Computed properties of B3N2As (Fmm2)

B3N2As was derived from B3N2P (Fmm2; itself made from BN by substitution) by replacing P by As.

Method
We optimised the atoms and lattice with plane-wave r2SCAN+D3(BJ) in VASP, keeping the symmetry. We then ran RPA@r2SCAN (VASP) on the result. For comparison we relaxed it with rev-vdW-DF2 (VASP).

Computing times, on virtual CPUs of a shared AMD EPYC server
Method | k-points | One run
r2SCAN+D3(BJ) (VASP) | 14×14×14 | not given
r2SCAN+D3(BJ) (GPAW) | 14×14×14 | 44 min on 8 CPUs
rev-vdW-DF2 (VASP) | 14×14×14 | not given
r2SCAN+D4 (VASP) | 14×14×14 | not given
HSE06+D3(BJ) (VASP) | 8×8×8 | not given
RPA@r2SCAN (VASP) | n/a | not given
One run is the wall time to compute the 6-atom cell from scratch, at fixed geometry with those k-points, plus any analysis of its bands, orbitals and charges, which differs between methods. The RPA's time for a cell covers about twenty starts of its program, on the primitive cell and several k-meshes, which count as one run.

A machine-learned potential finds that this structure, once disturbed, distorts and gains at least 296 meV per atom. The RPA's numerical error is about 5 meV per atom in a crystal with a clear gap and 15 in one without, or at times three times that, so it doesn't resolve smaller differences. The density of states is a broadened average over interpolated bands, and can be 20% or more from the value at the Fermi level itself.

Structure
The crystal is orthorhombic (Fmm2). Its primitive cell in extended XYZ format, in Å:
6
Lattice="2.738 0 0 -1.369 -3.5818 0 -1.369 0 -7.3843" pbc="T T T"
B 0 0 -0.019
B 0 0 -5.293
B 1.369 0 -2.121
N 0 0 -1.468
N 0 0 -6.728
As 1.369 0 -4.062

Properties
Formation energy (eV/atom): r2SCAN+D3(BJ) gives −0.360, rev-vdW-DF2 gives −0.304, RPA@r2SCAN gives −0.250
Volume per atom (Å³): r2SCAN+D3(BJ) gives 12.07, rev-vdW-DF2 gives 11.87
Density of states at E_F (states/eV per atom): r2SCAN+D3(BJ) gives 0.10, rev-vdW-DF2 gives 0.14

It has no band gap in r2SCAN+D3(BJ), and the states at the Fermi level are mainly B p and As p.